Relaxed structures: SnSi7C8

The amount of Ge in SnSi7C8 was varied, by putting it in place of one Si atom (site 5 of 5) in cells of 64, 32 and 16 atoms. In each cell the atoms and the lattice relaxed.

SnSi7C8 (Pmm2), relaxed in PBEsol (our DFT code):
{"group": "Pmm2", "cell": {"a": 3.137, "b": 6.286, "c": 8.89}, "sites": [["C", "1a", 0, 0, 0.0005], ["C", "1a", 0, 0, 0.4706], ["C", "1b", 0, 0.5, 0.0069], ["C", "1b", 0, 0.5, 0.5005], ["C", "2h", 0.5, 0.2539, 0.2457], ["C", "2h", 0.5, 0.271, 0.764], ["Si", "1c", 0.5, 0, 0.1249], ["Si", "1d", 0.5, 0.5, 0.125], ["Si", "1d", 0.5, 0.5, 0.6281], ["Si", "2g", 0, 0.255, 0.3668], ["Si", "2g", 0, 0.2572, 0.883], ["Sn", "1c", 0.5, 0, 0.6243]]}

SnSi7C8 (Pmm2), relaxed in r2SCAN (our DFT code):
{"group": "Pmm2", "cell": {"a": 3.137, "b": 6.288, "c": 8.897}, "sites": [["C", "1a", 0, 0, 0.0005], ["C", "1a", 0, 0, 0.4706], ["C", "1b", 0, 0.5, 0.0069], ["C", "1b", 0, 0.5, 0.5006], ["C", "2h", 0.5, 0.2539, 0.2456], ["C", "2h", 0.5, 0.271, 0.764], ["Si", "1c", 0.5, 0, 0.1247], ["Si", "1d", 0.5, 0.5, 0.1251], ["Si", "1d", 0.5, 0.5, 0.6284], ["Si", "2g", 0, 0.2545, 0.3668], ["Si", "2g", 0, 0.2574, 0.883], ["Sn", "1c", 0.5, 0, 0.6242]]}

SnSi7C8 (Pmm2), relaxed in PBEsol+D3 (GPAW):
{"group": "Pmm2", "cell": {"a": 3.135, "b": 6.282, "c": 8.884}, "sites": [["C", "1a", 0, 0, 0.0005], ["C", "1a", 0, 0, 0.4714], ["C", "1b", 0, 0.5, 0.0068], ["C", "1b", 0, 0.5, 0.5005], ["C", "2h", 0.5, 0.2537, 0.2458], ["C", "2h", 0.5, 0.2704, 0.7636], ["Si", "1c", 0.5, 0, 0.1249], ["Si", "1d", 0.5, 0.5, 0.125], ["Si", "1d", 0.5, 0.5, 0.6279], ["Si", "2g", 0, 0.2549, 0.367], ["Si", "2g", 0, 0.257, 0.8828], ["Sn", "1c", 0.5, 0, 0.6244]]}

SnSi7C8 (Pmm2), relaxed in optPBE-vdW (VASP):
{"group": "Pmm2", "cell": {"a": 3.162, "b": 6.339, "c": 8.971}, "sites": [["C", "1a", 0, 0, 0.0005], ["C", "1a", 0, 0, 0.47], ["C", "1b", 0, 0.5, 0.007], ["C", "1b", 0, 0.5, 0.5006], ["C", "2h", 0.5, 0.2541, 0.2456], ["C", "2h", 0.5, 0.2715, 0.7643], ["Si", "1c", 0.5, 0, 0.1248], ["Si", "1d", 0.5, 0.5, 0.1251], ["Si", "1d", 0.5, 0.5, 0.6283], ["Si", "2g", 0, 0.2546, 0.3668], ["Si", "2g", 0, 0.2575, 0.883], ["Sn", "1c", 0.5, 0, 0.6242]]}

SnSi7C8 (Pmm2), relaxed in r2SCAN+SOC (our DFT code):
{"group": "Pmm2", "cell": {"a": 3.137, "b": 6.288, "c": 8.897}, "sites": [["C", "1a", 0, 0, 0.0005], ["C", "1a", 0, 0, 0.4706], ["C", "1b", 0, 0.5, 0.0069], ["C", "1b", 0, 0.5, 0.5006], ["C", "2h", 0.5, 0.2539, 0.2456], ["C", "2h", 0.5, 0.2709, 0.764], ["Si", "1c", 0.5, 0, 0.1247], ["Si", "1d", 0.5, 0.5, 0.1251], ["Si", "1d", 0.5, 0.5, 0.6283], ["Si", "2g", 0, 0.2545, 0.3668], ["Si", "2g", 0, 0.2574, 0.883], ["Sn", "1c", 0.5, 0, 0.6242]]}

SnSi7C8 (Pmm2), relaxed in HISS+SOC (our DFT code):
{"group": "Pmm2", "cell": {"a": 3.115, "b": 6.243, "c": 8.837}, "sites": [["C", "1a", 0, 0, 0.0005], ["C", "1a", 0, 0, 0.4718], ["C", "1b", 0, 0.5, 0.0069], ["C", "1b", 0, 0.5, 0.5005], ["C", "2h", 0.5, 0.2538, 0.2457], ["C", "2h", 0.5, 0.2701, 0.7634], ["Si", "1c", 0.5, 0, 0.1247], ["Si", "1d", 0.5, 0.5, 0.1252], ["Si", "1d", 0.5, 0.5, 0.6283], ["Si", "2g", 0, 0.2543, 0.3669], ["Si", "2g", 0, 0.2574, 0.8829], ["Sn", "1c", 0.5, 0, 0.6242]]}

Ge substituting for Si (site 5 of 5) in SnSi7C8 (Pmm2), 3.57% Ge, relaxed in HSE06 (our DFT code):
{"group": "Fmm2", "cell": {"a": 12.544, "b": 12.566, "c": 17.782}, "sites": [["C", "8c", 0, 0.1142, 0.9929], ["C", "8c", 0, 0.119, 0.4908], ["C", "8c", 0, 0.123, 0.752], ["C", "8c", 0, 0.1231, 0.2523], ["C", "8d", 0.1243, 0, 0.1247], ["C", "8d", 0.125, 0, 0.3716], ["C", "8d", 0.1251, 0, 0.8714], ["C", "8d", 0.1297, 0, 0.627], ["C", "16e", 0.125, 0.2499, 0.6395], ["C", "16e", 0.1253, 0.2495, 0.8744], ["C", "16e", 0.2494, 0.1233, 0.2524], ["C", "16e", 0.25, 0.1147, 0.4931], ["Ge", "4a", 0, 0, 0.5613], ["Si", "4a", 0, 0, 0.0607], ["Si", "4a", 0, 0, 0.3125], ["Si", "4a", 0, 0, 0.8124], ["Si", "8b", 0.25, 0.25, 0.3126], ["Si", "8c", 0, 0.2498, 0.8126], ["Si", "8d", 0.2488, 0, 0.0611], ["Si", "8d", 0.2498, 0, 0.3125], ["Si", "16e", 0.1248, 0.1228, 0.1916], ["Si", "16e", 0.125, 0.1211, 0.9334], ["Si", "16e", 0.1254, 0.1221, 0.4329], ["Si", "16e", 0.1259, 0.1231, 0.6922], ["Sn", "8b", 0.25, 0.25, 0.0629], ["Sn", "8c", 0, 0.2488, 0.0629]]}

Ge substituting for Si (site 5 of 5) in SnSi7C8 (Pmm2), 3.57% Ge, relaxed in PBEsol (our DFT code):
{"group": "Fmm2", "cell": {"a": 12.565, "b": 12.588, "c": 17.806}, "sites": [["C", "8c", 0, 0.114, 0.9928], ["C", "8c", 0, 0.1188, 0.4907], ["C", "8c", 0, 0.123, 0.752], ["C", "8c", 0, 0.1231, 0.2523], ["C", "8d", 0.1243, 0, 0.1248], ["C", "8d", 0.125, 0, 0.3716], ["C", "8d", 0.1251, 0, 0.8714], ["C", "8d", 0.1297, 0, 0.6271], ["C", "16e", 0.125, 0.2499, 0.6397], ["C", "16e", 0.1253, 0.2494, 0.8744], ["C", "16e", 0.2494, 0.1233, 0.2524], ["C", "16e", 0.25, 0.1145, 0.993], ["Ge", "4a", 0, 0, 0.5614], ["Si", "4a", 0, 0, 0.0608], ["Si", "4a", 0, 0, 0.3126], ["Si", "4a", 0, 0, 0.8124], ["Si", "8b", 0.25, 0.25, 0.3125], ["Si", "8c", 0, 0.2498, 0.8125], ["Si", "8d", 0.2488, 0, 0.0612], ["Si", "8d", 0.2498, 0, 0.3125], ["Si", "16e", 0.1248, 0.1225, 0.1916], ["Si", "16e", 0.125, 0.1212, 0.9334], ["Si", "16e", 0.1255, 0.1221, 0.4329], ["Si", "16e", 0.1259, 0.1229, 0.6922], ["Sn", "8b", 0.25, 0.25, 0.0628], ["Sn", "8c", 0, 0.2488, 0.0628]]}

Ge substituting for Si (site 5 of 5) in SnSi7C8 (Pmm2), 3.57% Ge, relaxed in r2SCAN (our DFT code):
{"group": "Fmm2", "cell": {"a": 12.567, "b": 12.591, "c": 17.823}, "sites": [["C", "8c", 0, 0.114, 0.9928], ["C", "8c", 0, 0.1188, 0.4906], ["C", "8c", 0, 0.1229, 0.752], ["C", "8c", 0, 0.1231, 0.2523], ["C", "8d", 0.1243, 0, 0.1247], ["C", "8d", 0.125, 0, 0.3716], ["C", "8d", 0.1251, 0, 0.8714], ["C", "8d", 0.1297, 0, 0.6271], ["C", "16e", 0.125, 0.2499, 0.6397], ["C", "16e", 0.1253, 0.2495, 0.8744], ["C", "16e", 0.2494, 0.1233, 0.2525], ["C", "16e", 0.25, 0.1145, 0.493], ["Ge", "4a", 0, 0, 0.5613], ["Si", "4a", 0, 0, 0.0607], ["Si", "4a", 0, 0, 0.3125], ["Si", "4a", 0, 0, 0.8124], ["Si", "8b", 0.25, 0.25, 0.3126], ["Si", "8c", 0, 0.2498, 0.8126], ["Si", "8d", 0.2488, 0, 0.061], ["Si", "8d", 0.2498, 0, 0.3125], ["Si", "16e", 0.1248, 0.1228, 0.1916], ["Si", "16e", 0.125, 0.1211, 0.9334], ["Si", "16e", 0.1254, 0.122, 0.4329], ["Si", "16e", 0.1259, 0.1231, 0.6922], ["Sn", "8b", 0.25, 0.25, 0.0629], ["Sn", "8c", 0, 0.2489, 0.0629]]}

Ge substituting for Si (site 5 of 5) in SnSi7C8 (Pmm2), 3.57% Ge, relaxed in optPBE-vdW (VASP):
{"group": "Fmm2", "cell": {"a": 12.669, "b": 12.694, "c": 17.974}, "sites": [["C", "8c", 0, 0.1138, 0.9927], ["C", "8c", 0, 0.1189, 0.4903], ["C", "8c", 0, 0.1228, 0.7521], ["C", "8c", 0, 0.123, 0.2523], ["C", "8d", 0.1242, 0, 0.1247], ["C", "8d", 0.125, 0, 0.3715], ["C", "8d", 0.1251, 0, 0.8714], ["C", "8d", 0.1301, 0, 0.6272], ["C", "16e", 0.125, 0.2499, 0.64], ["C", "16e", 0.1253, 0.2494, 0.8744], ["C", "16e", 0.2494, 0.1232, 0.2525], ["C", "16e", 0.25, 0.1142, 0.4929], ["Ge", "4a", 0, 0, 0.5613], ["Si", "4a", 0, 0, 0.0607], ["Si", "4a", 0, 0, 0.3125], ["Si", "4a", 0, 0, 0.8124], ["Si", "8b", 0.25, 0.25, 0.3126], ["Si", "8c", 0, 0.2498, 0.8126], ["Si", "8d", 0.2487, 0, 0.061], ["Si", "8d", 0.2498, 0, 0.3125], ["Si", "16e", 0.1248, 0.1228, 0.1917], ["Si", "16e", 0.125, 0.1211, 0.9334], ["Si", "16e", 0.1255, 0.122, 0.4329], ["Si", "16e", 0.1259, 0.1231, 0.6922], ["Sn", "8b", 0.25, 0.25, 0.0629], ["Sn", "8c", 0, 0.2489, 0.0629]]}

Ge substituting for Si (site 5 of 5) in SnSi7C8 (Pmm2), 3.57% Ge, relaxed in r2SCAN+SOC (our DFT code):
{"group": "Fmm2", "cell": {"a": 12.567, "b": 12.591, "c": 17.822}, "sites": [["C", "8c", 0, 0.1141, 0.9928], ["C", "8c", 0, 0.1188, 0.4906], ["C", "8c", 0, 0.1229, 0.752], ["C", "8c", 0, 0.1231, 0.2523], ["C", "8d", 0.1243, 0, 0.1247], ["C", "8d", 0.125, 0, 0.3716], ["C", "8d", 0.1251, 0, 0.8714], ["C", "8d", 0.1297, 0, 0.6271], ["C", "16e", 0.125, 0.2499, 0.6397], ["C", "16e", 0.1253, 0.2495, 0.8744], ["C", "16e", 0.2494, 0.1233, 0.2525], ["C", "16e", 0.25, 0.1145, 0.493], ["Ge", "4a", 0, 0, 0.5613], ["Si", "4a", 0, 0, 0.0607], ["Si", "4a", 0, 0, 0.3125], ["Si", "4a", 0, 0, 0.8124], ["Si", "8b", 0.25, 0.25, 0.3126], ["Si", "8c", 0, 0.2498, 0.8126], ["Si", "8d", 0.2488, 0, 0.061], ["Si", "8d", 0.2498, 0, 0.3125], ["Si", "16e", 0.1248, 0.1228, 0.1916], ["Si", "16e", 0.125, 0.1211, 0.9334], ["Si", "16e", 0.1254, 0.122, 0.4329], ["Si", "16e", 0.1259, 0.1231, 0.6922], ["Sn", "8b", 0.25, 0.25, 0.0629], ["Sn", "8c", 0, 0.2489, 0.0629]]}

Ge substituting for Si (site 5 of 5) in SnSi7C8 (Pmm2), 3.57% Ge, relaxed in HISS+SOC (our DFT code):
{"group": "Fmm2", "cell": {"a": 12.482, "b": 12.503, "c": 17.693}, "sites": [["C", "8c", 0, 0.1145, 0.9931], ["C", "8c", 0, 0.1191, 0.4911], ["C", "8c", 0, 0.123, 0.752], ["C", "8c", 0, 0.1232, 0.2522], ["C", "8d", 0.1243, 0, 0.1247], ["C", "8d", 0.125, 0, 0.3716], ["C", "8d", 0.1251, 0, 0.8714], ["C", "8d", 0.1294, 0, 0.6269], ["C", "16e", 0.125, 0.2499, 0.6391], ["C", "16e", 0.1253, 0.2495, 0.8745], ["C", "16e", 0.2494, 0.1234, 0.2524], ["C", "16e", 0.25, 0.1149, 0.4933], ["Ge", "4a", 0, 0, 0.5613], ["Si", "4a", 0, 0, 0.0607], ["Si", "4a", 0, 0, 0.3125], ["Si", "4a", 0, 0, 0.8123], ["Si", "8b", 0.25, 0.25, 0.3126], ["Si", "8c", 0, 0.2498, 0.8126], ["Si", "8d", 0.2488, 0, 0.061], ["Si", "8d", 0.2498, 0, 0.3125], ["Si", "16e", 0.1248, 0.1229, 0.1916], ["Si", "16e", 0.125, 0.1212, 0.9335], ["Si", "16e", 0.1254, 0.1221, 0.433], ["Si", "16e", 0.1258, 0.1232, 0.6921], ["Sn", "8b", 0.25, 0.25, 0.0629], ["Sn", "8c", 0, 0.2489, 0.0629]]}

Ge substituting for Si (site 5 of 5) in SnSi7C8 (Pmm2), 7.14% Ge, relaxed in HSE06 (our DFT code):
32
Lattice="6.2818 0 0 0 6.2914 0 -3.1409 0 8.9035" pbc="T T T"
Si 0.008 1.612 1.03
Si 3.133 1.612 1.03
Si 0.008 4.679 1.03
Si 3.133 4.679 1.03
C 1.57 1.704 2.106
C 4.711 1.655 2.057
C 1.57 4.588 2.106
C 4.711 4.637 2.057
Sn 1.57 0 3.346
Sn 4.711 0 3.345
Si 1.57 3.146 3.318
Ge 4.711 3.146 3.316
C 0.05 3.146 4.488
C 3.091 3.146 4.488
C 0.001 0 4.709
C 3.14 0 4.709
Si 0.009 1.597 5.649
Si 3.132 1.597 5.649
Si 0.009 4.695 5.649
Si 3.132 4.695 5.649
C -1.57 1.599 6.71
C 1.57 1.59 6.731
C -1.57 4.693 6.71
C 1.57 4.702 6.731
Si -1.57 0 7.78
Si 1.57 0 7.803
Si -1.57 3.146 7.785
Si 1.57 3.146 7.795
C -0.004 3.146 8.84
C 3.145 3.146 8.84
C -3.129 0 8.888
C -0.012 0 8.888

Ge substituting for Si (site 5 of 5) in SnSi7C8 (Pmm2), 7.14% Ge, relaxed in PBEsol (our DFT code):
32
Lattice="6.2923 0 0 0 6.3023 0 -3.1462 0 8.9149" pbc="T T T"
Si 0.009 1.614 1.031
Si 3.138 1.614 1.031
Si 0.009 4.688 1.031
Si 3.138 4.688 1.031
C 1.573 1.709 2.107
C 4.719 1.659 2.058
C 1.573 4.593 2.107
C 4.719 4.643 2.058
Sn 1.573 0 3.349
Sn 4.719 0 3.349
Si 1.573 3.151 3.323
Ge 4.719 3.151 3.321
C 0.051 3.151 4.495
C 3.095 3.151 4.495
C 0.001 0 4.719
C 3.145 0 4.719
Si 0.009 1.601 5.656
Si 3.137 1.601 5.656
Si 0.009 4.701 5.656
Si 3.137 4.701 5.656
C -1.573 1.602 6.719
C 1.573 1.593 6.74
C -1.573 4.701 6.719
C 1.573 4.71 6.74
Si -1.573 0 7.788
Si 1.573 0 7.813
Si -1.573 3.151 7.795
Si 1.573 3.151 7.806
C -3.134 0 8.899
C -0.012 0 8.899
C -0.004 3.151 8.852
C 3.15 3.151 8.852

Ge substituting for Si (site 5 of 5) in SnSi7C8 (Pmm2), 7.14% Ge, relaxed in r2SCAN (our DFT code):
32
Lattice="6.2933 0 0 0 6.3035 0 -3.1467 0 8.9242" pbc="T T T"
Si 0.008 1.616 1.033
Si 3.139 1.616 1.033
Si 0.008 4.688 1.033
Si 3.139 4.688 1.033
C 1.573 1.71 2.109
C 4.72 1.659 2.059
C 1.573 4.594 2.109
C 4.72 4.644 2.059
Si 1.573 3.152 3.324
Ge 4.72 3.152 3.323
Sn 1.573 0 3.353
Sn 4.72 0 3.354
C 0.052 3.152 4.499
C 3.095 3.152 4.499
C 0.001 0 4.724
C 3.146 0 4.724
Si 0.009 1.599 5.662
Si 3.138 1.599 5.662
Si 0.009 4.705 5.662
Si 3.138 4.705 5.662
C -1.573 1.602 6.726
C 1.573 1.593 6.747
C -1.573 4.701 6.726
C 1.573 4.71 6.747
Si -1.573 0 7.799
Si 1.573 0 7.822
Si -1.573 3.152 7.803
Si 1.573 3.152 7.813
C -3.135 0 8.908
C -0.012 0 8.908
C -0.004 3.152 8.861
C 3.151 3.152 8.861

Ge substituting for Si (site 5 of 5) in SnSi7C8 (Pmm2), 7.14% Ge, relaxed in optPBE-vdW (VASP):
32
Lattice="6.3449 0 0 0 6.3554 0 -3.1725 0 9.0012" pbc="T T T"
Si 0.009 1.629 1.041
Si 3.164 1.629 1.041
Si 0.009 4.727 1.041
Si 3.164 4.727 1.041
C 1.586 1.727 2.125
C 4.759 1.673 2.071
C 1.586 4.628 2.125
C 4.759 4.683 2.071
Sn 1.586 0 3.382
Sn 4.759 0 3.382
Si 1.586 3.178 3.354
Ge 4.759 3.178 3.352
C 0.057 3.178 4.541
C 3.116 3.178 4.541
C 0.001 0 4.77
C 3.171 0 4.77
Si 0.01 1.612 5.712
Si 3.163 1.612 5.712
Si 0.01 4.743 5.712
Si 3.163 4.743 5.712
C -1.586 1.617 6.784
C 1.586 1.607 6.807
C -1.586 4.739 6.784
C 1.586 4.749 6.807
Si -1.586 0 7.865
Si 1.586 0 7.89
Si -1.586 3.178 7.87
Si 1.586 3.178 7.881
C -0.004 3.178 8.936
C 3.177 3.178 8.936
C -3.159 0 8.984
C -0.013 0 8.984

Ge substituting for Si (site 5 of 5) in SnSi7C8 (Pmm2), 7.14% Ge, relaxed in r2SCAN+SOC (our DFT code):
32
Lattice="6.2932 0 0 0 6.3034 0 -3.1466 0 8.9239" pbc="T T T"
Si 0.008 1.616 1.033
Si 3.139 1.616 1.033
Si 0.008 4.688 1.033
Si 3.139 4.688 1.033
C 1.573 1.71 2.109
C 4.72 1.659 2.059
C 1.573 4.594 2.109
C 4.72 4.644 2.059
Si 1.573 3.152 3.324
Ge 4.72 3.152 3.323
Sn 1.573 0 3.353
Sn 4.72 0 3.353
C 0.052 3.152 4.499
C 3.095 3.152 4.499
C 0.001 0 4.723
C 3.145 0 4.723
Si 0.009 1.599 5.662
Si 3.138 1.599 5.662
Si 0.009 4.704 5.662
Si 3.138 4.704 5.662
C -1.573 1.602 6.726
C 1.573 1.593 6.747
C -1.573 4.701 6.726
C 1.573 4.71 6.747
Si -1.573 0 7.798
Si 1.573 0 7.821
Si -1.573 3.152 7.803
Si 1.573 3.152 7.813
C -3.135 0 8.908
C -0.012 0 8.908
C -0.004 3.152 8.86
C 3.15 3.152 8.86

Ge substituting for Si (site 5 of 5) in SnSi7C8 (Pmm2), 7.14% Ge, relaxed in HISS+SOC (our DFT code):
32
Lattice="6.2491 0 0 0 6.2584 0 -3.1245 0 8.8625" pbc="T T T"
Si 0.007 1.604 1.027
Si 3.117 1.604 1.027
Si 0.007 4.655 1.027
Si 3.117 4.655 1.027
C 4.687 1.645 2.053
C 1.562 1.692 2.099
C 1.562 4.567 2.099
C 4.687 4.613 2.053
Sn 1.562 0 3.33
Sn 4.687 0 3.33
Si 1.562 3.129 3.302
Ge 4.687 3.129 3.301
C 0.048 3.129 4.466
C 3.077 3.129 4.466
C 0.001 0 4.68
C 3.124 0 4.68
Si 0.009 1.587 5.621
Si 3.116 1.587 5.621
Si 0.009 4.672 5.621
Si 3.116 4.672 5.621
C -1.562 1.589 6.679
C 1.562 1.581 6.699
C -1.562 4.669 6.679
C 1.562 4.677 6.699
Si -1.562 0 7.745
Si -1.562 3.129 7.749
Si 1.562 0 7.767
Si 1.562 3.129 7.759
C -3.113 0 8.848
C -0.011 0 8.848
C -0.004 3.129 8.8
C 3.128 3.129 8.8

Ge substituting for Si (site 5 of 5) in SnSi7C8 (Pmm2), 14.3% Ge, relaxed in HSE06 (our DFT code):
16
Lattice="3.1504 0 0 0 -6.3079 0 0 0 -8.9314" pbc="T T T"
Si 0 -4.699 -7.909
Si 0 -1.609 -7.909
C 1.575 -4.648 -6.865
C 1.575 -1.66 -6.865
Ge 1.575 -3.154 -5.599
Sn 1.575 0 -5.576
C 0 -3.154 -4.387
C 0 0 -4.209
Si 0 -4.713 -3.254
Si 0 -1.595 -3.254
C 1.575 -4.713 -2.184
C 1.575 -1.595 -2.184
Si 1.575 -3.154 -1.116
Si 1.575 0 -1.116
C 0 -3.154 -0.065
C 0 0 -0.027

Ge substituting for Si (site 5 of 5) in SnSi7C8 (Pmm2), 14.3% Ge, relaxed in PBEsol (our DFT code):
16
Lattice="3.1557 0 0 0 -6.3189 0 0 0 -8.9413" pbc="T T T"
Si 0 -4.708 -7.919
Si 0 -1.611 -7.919
C 1.578 -4.654 -6.875
C 1.578 -1.665 -6.875
Ge 1.578 -3.159 -5.604
Sn 1.578 0 -5.583
C 0 -3.159 -4.391
C 0 0 -4.209
Si 0 -4.719 -3.257
Si 0 -1.6 -3.257
C 1.578 -4.721 -2.187
C 1.578 -1.598 -2.187
Si 1.578 -3.159 -1.117
Si 1.578 0 -1.118
C 0 -3.159 -0.065
C 0 0 -0.027

Ge substituting for Si (site 5 of 5) in SnSi7C8 (Pmm2), 14.3% Ge, relaxed in r2SCAN (our DFT code):
16
Lattice="3.1561 0 0 0 -6.3196 0 0 0 -8.9527" pbc="T T T"
Si 0 -4.707 -7.928
Si 0 -1.613 -7.928
C 1.578 -4.655 -6.884
C 1.578 -1.665 -6.884
Ge 1.578 -3.16 -5.613
Sn 1.578 0 -5.589
C 0 -3.16 -4.396
C 0 0 -4.214
Si 0 -4.722 -3.262
Si 0 -1.598 -3.262
C 1.578 -4.721 -2.19
C 1.578 -1.598 -2.19
Si 1.578 -3.16 -1.119
Si 1.578 0 -1.118
C 0 -3.16 -0.065
C 0 0 -0.027

Ge substituting for Si (site 5 of 5) in SnSi7C8 (Pmm2), 14.3% Ge, relaxed in PBEsol+D3 (GPAW):
16
Lattice="3.1545 0 0 0 -6.3156 0 0 0 -8.9368" pbc="T T T"
Si 0 -4.707 -7.913
Si 0 -1.609 -7.913
C 1.577 -4.657 -6.869
C 1.577 -1.659 -6.869
Ge 1.577 -3.158 -5.6
Sn 1.577 0 -5.58
C 0 -3.158 -4.386
C 0 0 -4.214
Si 0 -4.717 -3.257
Si 0 -1.598 -3.257
C 1.577 -4.719 -2.187
C 1.577 -1.596 -2.187
Si 1.577 -3.158 -1.117
Si 1.577 0 -1.118
C 0 -3.158 -0.063
C 0 0 -0.028

Ge substituting for Si (site 5 of 5) in SnSi7C8 (Pmm2), 14.3% Ge, relaxed in optPBE-vdW (VASP):
16
Lattice="3.1825 0 0 0 -6.3723 0 0 0 -9.0339" pbc="T T T"
Si 0 -4.747 -8.002
Si 0 -1.626 -8.002
C 1.591 -4.694 -6.952
C 1.591 -1.678 -6.952
Ge 1.591 -3.186 -5.663
Sn 1.591 0 -5.639
C 0 -3.186 -4.429
C 0 0 -4.248
Si 0 -4.761 -3.289
Si 0 -1.611 -3.289
C 1.591 -4.76 -2.209
C 1.591 -1.612 -2.209
Si 1.591 -3.186 -1.13
Si 1.591 0 -1.129
C 0 -3.186 -0.067
C 0 0 -0.029

Ge substituting for Si (site 5 of 5) in SnSi7C8 (Pmm2), 14.3% Ge, relaxed in r2SCAN+SOC (our DFT code):
16
Lattice="3.156 0 0 0 -6.3194 0 0 0 -8.9523" pbc="T T T"
Si 0 -4.707 -7.928
Si 0 -1.613 -7.928
C 1.578 -4.655 -6.883
C 1.578 -1.665 -6.883
Ge 1.578 -3.16 -5.612
Sn 1.578 0 -5.588
C 0 -3.16 -4.396
C 0 0 -4.214
Si 0 -4.722 -3.262
Si 0 -1.598 -3.262
C 1.578 -4.721 -2.19
C 1.578 -1.598 -2.19
Si 1.578 -3.16 -1.119
Si 1.578 0 -1.118
C 0 -3.16 -0.065
C 0 0 -0.027

Ge substituting for Si (site 5 of 5) in SnSi7C8 (Pmm2), 14.3% Ge, relaxed in HISS+SOC (our DFT code):
16
Lattice="3.1336 0 0 0 -6.2744 0 0 0 -8.8892" pbc="T T T"
Si 0 -4.674 -7.87
Si 0 -1.601 -7.87
C 1.567 -4.624 -6.827
C 1.567 -1.651 -6.827
Ge 1.567 -3.137 -5.572
Sn 1.567 0 -5.55
C 0 -3.137 -4.37
C 0 0 -4.196
Si 0 -4.689 -3.241
Si 0 -1.586 -3.241
C 1.567 -4.688 -2.175
C 1.567 -1.586 -2.175
Si 1.567 -3.137 -1.112
Si 1.567 0 -1.11
C 0 -3.137 -0.064
C 0 0 -0.026
